Relaxed structures: InGaSb2

Films of InGaSb2 with (100) faces were cut to different thicknesses. Each has the bulk's composition, and bare surfaces. Indices refer to the conventional cell of the ordered crystal (Pmn21). On the hexagonal axes of the simpler crystal in which Ga and In aren't told apart, (100) is of the type {11-20}. The in-plane lattice was held at the bulk's, and all atoms relaxed.

InGaSb2 (Pmn21), relaxed in PBEsol (Quantum ESPRESSO):
{"group": "Pmn2_1", "cell": {"a": 4.44, "b": 7.727, "c": 7.322}, "sites": [["Ga", "2a", 0, 0.4221, 0.9878], ["In", "2a", 0, 0.0891, 0.488], ["Sb", "2a", 0, 0.0993, 0.8708], ["Sb", "2a", 0, 0.4304, 0.3534]]}

The (100) surface of InGaSb2 (Pmn21), 4.4 Å film, relaxed in PBEsol (Quantum ESPRESSO):
8
Lattice="7.7272 0 0 0 7.3217 0 0 0 15.2231" pbc="T T F"
Sb 6.879 2.604 6.119
Sb 4.538 6.086 6.301
In 6.792 0.086 7.314
Ga 4.777 3.671 7.283
Ga 2.95 0.01 7.94
In 0.935 3.747 7.909
Sb 3.19 2.425 8.922
Sb 0.848 6.265 9.104

The (100) surface of InGaSb2 (Pmn21), 6.7 Å film, relaxed in PBEsol (Quantum ESPRESSO):
12
Lattice="7.7272 0 0 0 7.3217 0 0 0 17.4463" pbc="T T F"
Sb 7.139 2.747 6.172
Sb 4.23 6.171 6.335
In 6.669 0.094 6.906
Ga 4.874 3.725 7.039
Sb 3.248 2.445 8.723
In 0.497 3.424 8.723
Sb 0.795 6.274 8.723
Ga 3.411 7.044 8.723
Ga 4.874 3.725 10.408
In 6.669 0.094 10.54
Sb 4.23 6.171 11.111
Sb 7.139 2.747 11.275

The (100) surface of InGaSb2 (Pmn21), 8.9 Å film, relaxed in PBEsol (Quantum ESPRESSO):
16
Lattice="7.7272 0 0 0 7.3217 0 0 0 19.6694" pbc="T T F"
Sb 7.109 2.75 6.102
Sb 4.31 6.184 6.392
In 6.692 0.159 7.035
Ga 4.932 3.754 7.131
In 0.601 3.474 8.551
Sb 3.279 2.485 8.745
Ga 3.35 7.112 8.684
Sb 0.8 6.298 8.785
Sb 6.927 2.638 10.885
Sb 4.449 6.146 10.924
Ga 4.378 3.451 10.985
In 7.126 7.135 11.119
Ga 2.795 0.093 12.539
In 1.035 3.819 12.634
Sb 3.417 2.523 13.278
Sb 0.618 6.411 13.568
